Relaxed structures: Ti2W3

Films of Ti2W3 with (100) faces were cut to different thicknesses. Each has the bulk's composition, and bare surfaces. Indices refer to the conventional cell of the ordered crystal (C2/m). On the cubic axes of the simpler crystal in which Ti and W aren't told apart, (100) is of the type {211}. The in-plane lattice was held at the bulk's, and all atoms relaxed.

The (100) surface of Ti2W3 (C2/m), 6.4 Å film, relaxed in PBEsol (GPAW):
5
Lattice="4.4278 0 0 0 2.7427 0 0 0 18.1643" pbc="T T F"
W 2.214 2.501 6.679
Ti 0 0.896 7.684
W 2.214 1.75 9.082
Ti 0 2.604 10.481
W 2.214 0.999 11.486

The (100) surface of Ti2W3 (C2/m), 12.9 Å film, relaxed in PBEsol (GPAW):
10
Lattice="4.4278 0 0 0 2.7427 0 0 0 24.6009" pbc="T T F"
W 2.214 2.459 6.692
Ti 0 0.898 7.681
W 2.214 1.726 9.077
Ti 0 2.636 10.35
W 2.214 0.841 11.668
W 0 1.667 12.933
Ti 2.214 2.615 14.251
W 0 0.782 15.524
Ti 2.214 1.61 16.92
W 0 0.049 17.909

The (100) surface of Ti2W3 (C2/m), 19.3 Å film, relaxed in PBEsol (GPAW):
15
Lattice="4.4278 0 0 0 2.7427 0 0 0 31.0375" pbc="T T F"
W 2.214 2.459 6.692
Ti 0 0.899 7.677
W 2.214 1.722 9.075
Ti 0 2.631 10.352
W 2.214 0.847 11.666
W 0 1.659 12.935
Ti 2.214 2.627 14.245
W 0 0.758 15.519
Ti 2.214 1.631 16.792
W 0 2.599 18.103
W 2.214 0.668 19.371
Ti 0 1.627 20.685
W 2.214 2.536 21.962
Ti 0 0.617 23.36
W 2.214 1.799 24.346
